Relaxed structures: SnPt2S3Se3

Biaxial strain was applied to SnPt2S3Se3 in the (0001) plane. Positive strain is tensile. The atoms and the rest of the lattice relaxed, so that the only stress is the imposed one.

SnPt2S3Se3 (P3m1), relaxed in HSE06+D3 (VASP):
{"group": "P3m1", "cell": {"a": 3.645, "c": 16.7}, "sites": [["Pt", "1a", 0, 0, 0.0122], ["Pt", "1a", 0, 0, 0.3203], ["S", "1b", "1/3", "2/3", 0.3894], ["S", "1c", "2/3", "1/3", 0.2517], ["S", "1c", "2/3", "1/3", 0.9417], ["Se", "1b", "1/3", "2/3", 0.0896], ["Se", "1b", "1/3", "2/3", 0.7618], ["Se", "1c", "2/3", "1/3", 0.5681], ["Sn", "1a", 0, 0, 0.6652]]}

SnPt2S3Se3 (P3m1), relaxed in r2SCAN+D3(BJ)-ATM (our DFT code):
{"group": "P3m1", "cell": {"a": 3.665, "c": 16.724}, "sites": [["Pt", "1a", 0, 0, 0.0111], ["Pt", "1a", 0, 0, 0.3213], ["S", "1b", "1/3", "2/3", 0.3915], ["S", "1c", "2/3", "1/3", 0.2518], ["S", "1c", "2/3", "1/3", 0.9397], ["Se", "1b", "1/3", "2/3", 0.0892], ["Se", "1b", "1/3", "2/3", 0.7623], ["Se", "1c", "2/3", "1/3", 0.5678], ["Sn", "1a", 0, 0, 0.6653]]}

SnPt2S3Se3 (P3m1), -0.8% biaxial strain in the (0001) plane, relaxed in HSE06+D3 (VASP):
{"group": "P3m1", "cell": {"a": 3.615, "c": 16.916}, "sites": [["Pt", "1a", 0, 0, 0.0108], ["Pt", "1a", 0, 0, 0.3216], ["S", "1b", "1/3", "2/3", 0.3908], ["S", "1c", "2/3", "1/3", 0.2529], ["S", "1c", "2/3", "1/3", 0.9403], ["Se", "1b", "1/3", "2/3", 0.0882], ["Se", "1b", "1/3", "2/3", 0.7613], ["Se", "1c", "2/3", "1/3", 0.5687], ["Sn", "1a", 0, 0, 0.6652]]}

SnPt2S3Se3 (P3m1), -0.8% biaxial strain in the (0001) plane, relaxed in rVV10 (our DFT code):
{"group": "P3m1", "cell": {"a": 3.719, "c": 16.405}, "sites": [["Pt", "1a", 0, 0, 0.0104], ["Pt", "1a", 0, 0, 0.3218], ["S", "1b", "1/3", "2/3", 0.3951], ["S", "1c", "2/3", "1/3", 0.2491], ["S", "1c", "2/3", "1/3", 0.9357], ["Se", "1b", "1/3", "2/3", 0.0922], ["Se", "1b", "1/3", "2/3", 0.7672], ["Se", "1c", "2/3", "1/3", 0.563], ["Sn", "1a", 0, 0, 0.6654]]}

SnPt2S3Se3 (P3m1), -0.8% biaxial strain in the (0001) plane, relaxed in r2SCAN+D3(BJ) (our DFT code):
{"group": "P3m1", "cell": {"a": 3.634, "c": 16.689}, "sites": [["Pt", "1a", 0, 0, 0.0105], ["Pt", "1a", 0, 0, 0.3218], ["S", "1b", "1/3", "2/3", 0.3929], ["S", "1c", "2/3", "1/3", 0.2513], ["S", "1c", "2/3", "1/3", 0.9381], ["Se", "1b", "1/3", "2/3", 0.0897], ["Se", "1b", "1/3", "2/3", 0.7631], ["Se", "1c", "2/3", "1/3", 0.5672], ["Sn", "1a", 0, 0, 0.6653]]}

SnPt2S3Se3 (P3m1), -0.8% biaxial strain in the (0001) plane, relaxed in r2SCAN+D3(BJ)-ATM (our DFT code):
{"group": "P3m1", "cell": {"a": 3.636, "c": 16.943}, "sites": [["Pt", "1a", 0, 0, 0.0102], ["Pt", "1a", 0, 0, 0.3222], ["S", "1b", "1/3", "2/3", 0.3923], ["S", "1c", "2/3", "1/3", 0.2527], ["S", "1c", "2/3", "1/3", 0.9389], ["Se", "1b", "1/3", "2/3", 0.0884], ["Se", "1b", "1/3", "2/3", 0.7616], ["Se", "1c", "2/3", "1/3", 0.5685], ["Sn", "1a", 0, 0, 0.6652]]}

SnPt2S3Se3 (P3m1), -1.6% biaxial strain in the (0001) plane, relaxed in HSE06+D3 (VASP):
{"group": "P3m1", "cell": {"a": 3.586, "c": 17.11}, "sites": [["Pt", "1a", 0, 0, 0.0097], ["Pt", "1a", 0, 0, 0.3226], ["S", "1b", "1/3", "2/3", 0.3919], ["S", "1c", "2/3", "1/3", 0.2537], ["S", "1c", "2/3", "1/3", 0.9392], ["Se", "1b", "1/3", "2/3", 0.0874], ["Se", "1b", "1/3", "2/3", 0.7608], ["Se", "1c", "2/3", "1/3", 0.5694], ["Sn", "1a", 0, 0, 0.6653]]}

SnPt2S3Se3 (P3m1), -1.6% biaxial strain in the (0001) plane, relaxed in rVV10 (our DFT code):
{"group": "P3m1", "cell": {"a": 3.689, "c": 16.599}, "sites": [["Pt", "1a", 0, 0, 0.0097], ["Pt", "1a", 0, 0, 0.3223], ["S", "1b", "1/3", "2/3", 0.3957], ["S", "1c", "2/3", "1/3", 0.2496], ["S", "1c", "2/3", "1/3", 0.9351], ["Se", "1b", "1/3", "2/3", 0.0917], ["Se", "1b", "1/3", "2/3", 0.7667], ["Se", "1c", "2/3", "1/3", 0.5637], ["Sn", "1a", 0, 0, 0.6654]]}

SnPt2S3Se3 (P3m1), -1.6% biaxial strain in the (0001) plane, relaxed in r2SCAN+D3(BJ) (our DFT code):
{"group": "P3m1", "cell": {"a": 3.605, "c": 16.888}, "sites": [["Pt", "1a", 0, 0, 0.0096], ["Pt", "1a", 0, 0, 0.3227], ["S", "1b", "1/3", "2/3", 0.3939], ["S", "1c", "2/3", "1/3", 0.2521], ["S", "1c", "2/3", "1/3", 0.9372], ["Se", "1b", "1/3", "2/3", 0.0889], ["Se", "1b", "1/3", "2/3", 0.7625], ["Se", "1c", "2/3", "1/3", 0.5678], ["Sn", "1a", 0, 0, 0.6653]]}

SnPt2S3Se3 (P3m1), -1.6% biaxial strain in the (0001) plane, relaxed in r2SCAN+D3(BJ)-ATM (our DFT code):
{"group": "P3m1", "cell": {"a": 3.606, "c": 17.145}, "sites": [["Pt", "1a", 0, 0, 0.0089], ["Pt", "1a", 0, 0, 0.3235], ["S", "1b", "1/3", "2/3", 0.3936], ["S", "1c", "2/3", "1/3", 0.2538], ["S", "1c", "2/3", "1/3", 0.9375], ["Se", "1b", "1/3", "2/3", 0.0871], ["Se", "1b", "1/3", "2/3", 0.7611], ["Se", "1c", "2/3", "1/3", 0.5692], ["Sn", "1a", 0, 0, 0.6653]]}

SnPt2S3Se3 (P3m1), -2.4% biaxial strain in the (0001) plane, relaxed in HSE06+D3 (VASP):
{"group": "P3m1", "cell": {"a": 3.557, "c": 17.331}, "sites": [["Pt", "1a", 0, 0, 0.0082], ["Pt", "1a", 0, 0, 0.324], ["S", "1b", "1/3", "2/3", 0.3933], ["S", "1c", "2/3", "1/3", 0.2551], ["S", "1c", "2/3", "1/3", 0.9378], ["Se", "1b", "1/3", "2/3", 0.086], ["Se", "1b", "1/3", "2/3", 0.7602], ["Se", "1c", "2/3", "1/3", 0.57], ["Sn", "1a", 0, 0, 0.6653]]}

SnPt2S3Se3 (P3m1), -2.4% biaxial strain in the (0001) plane, relaxed in rVV10 (our DFT code):
{"group": "P3m1", "cell": {"a": 3.659, "c": 16.798}, "sites": [["Pt", "1a", 0, 0, 0.009], ["Pt", "1a", 0, 0, 0.323], ["S", "1b", "1/3", "2/3", 0.3964], ["S", "1c", "2/3", "1/3", 0.2502], ["S", "1c", "2/3", "1/3", 0.9344], ["Se", "1b", "1/3", "2/3", 0.0911], ["Se", "1b", "1/3", "2/3", 0.766], ["Se", "1c", "2/3", "1/3", 0.5644], ["Sn", "1a", 0, 0, 0.6654]]}

SnPt2S3Se3 (P3m1), -2.4% biaxial strain in the (0001) plane, relaxed in r2SCAN+D3(BJ) (our DFT code):
{"group": "P3m1", "cell": {"a": 3.576, "c": 17.09}, "sites": [["Pt", "1a", 0, 0, 0.0083], ["Pt", "1a", 0, 0, 0.3239], ["S", "1b", "1/3", "2/3", 0.3951], ["S", "1c", "2/3", "1/3", 0.2531], ["S", "1c", "2/3", "1/3", 0.936], ["Se", "1b", "1/3", "2/3", 0.0879], ["Se", "1b", "1/3", "2/3", 0.7619], ["Se", "1c", "2/3", "1/3", 0.5685], ["Sn", "1a", 0, 0, 0.6654]]}

SnPt2S3Se3 (P3m1), -2.4% biaxial strain in the (0001) plane, relaxed in r2SCAN+D3(BJ)-ATM (our DFT code):
{"group": "P3m1", "cell": {"a": 3.577, "c": 17.356}, "sites": [["Pt", "1a", 0, 0, 0.0076], ["Pt", "1a", 0, 0, 0.3247], ["S", "1b", "1/3", "2/3", 0.3948], ["S", "1c", "2/3", "1/3", 0.2549], ["S", "1c", "2/3", "1/3", 0.9363], ["Se", "1b", "1/3", "2/3", 0.0861], ["Se", "1b", "1/3", "2/3", 0.7605], ["Se", "1c", "2/3", "1/3", 0.5698], ["Sn", "1a", 0, 0, 0.6653]]}

SnPt2S3Se3 (P3m1), -2.4% biaxial strain in the (0001) plane, other dimensions held, relaxed in HSE06+D3 (VASP):
{"group": "P3m1", "cell": {"a": 3.557, "c": 16.712}, "sites": [["Pt", "1a", 0, 0, 0.0097], ["Pt", "1a", 0, 0, 0.3225], ["S", "1b", "1/3", "2/3", 0.3942], ["S", "1c", "2/3", "1/3", 0.2513], ["S", "1c", "2/3", "1/3", 0.9368], ["Se", "1b", "1/3", "2/3", 0.0899], ["Se", "1b", "1/3", "2/3", 0.7635], ["Se", "1c", "2/3", "1/3", 0.5668], ["Sn", "1a", 0, 0, 0.6653]]}

SnPt2S3Se3 (P3m1), -2.4% biaxial strain in the (0001) plane, other dimensions held, relaxed in rVV10 (our DFT code):
{"group": "P3m1", "cell": {"a": 3.659, "c": 16.212}, "sites": [["Pt", "1a", 0, 0, 0.0096], ["Pt", "1a", 0, 0, 0.3223], ["S", "1b", "1/3", "2/3", 0.398], ["S", "1c", "2/3", "1/3", 0.2474], ["S", "1c", "2/3", "1/3", 0.9327], ["Se", "1b", "1/3", "2/3", 0.094], ["Se", "1b", "1/3", "2/3", 0.7692], ["Se", "1c", "2/3", "1/3", 0.5612], ["Sn", "1a", 0, 0, 0.6655]]}

SnPt2S3Se3 (P3m1), -2.4% biaxial strain in the (0001) plane, other dimensions held, relaxed in r2SCAN+D3(BJ) (our DFT code):
{"group": "P3m1", "cell": {"a": 3.576, "c": 16.488}, "sites": [["Pt", "1a", 0, 0, 0.0096], ["Pt", "1a", 0, 0, 0.3225], ["S", "1b", "1/3", "2/3", 0.396], ["S", "1c", "2/3", "1/3", 0.2496], ["S", "1c", "2/3", "1/3", 0.9349], ["Se", "1b", "1/3", "2/3", 0.0915], ["Se", "1b", "1/3", "2/3", 0.7652], ["Se", "1c", "2/3", "1/3", 0.5653], ["Sn", "1a", 0, 0, 0.6654]]}

SnPt2S3Se3 (P3m1), -2.4% biaxial strain in the (0001) plane, other dimensions held, relaxed in r2SCAN+D3(BJ)-ATM (our DFT code):
{"group": "P3m1", "cell": {"a": 3.577, "c": 16.73}, "sites": [["Pt", "1a", 0, 0, 0.0089], ["Pt", "1a", 0, 0, 0.3232], ["S", "1b", "1/3", "2/3", 0.3958], ["S", "1c", "2/3", "1/3", 0.2513], ["S", "1c", "2/3", "1/3", 0.9352], ["Se", "1b", "1/3", "2/3", 0.0898], ["Se", "1b", "1/3", "2/3", 0.7638], ["Se", "1c", "2/3", "1/3", 0.5666], ["Sn", "1a", 0, 0, 0.6654]]}
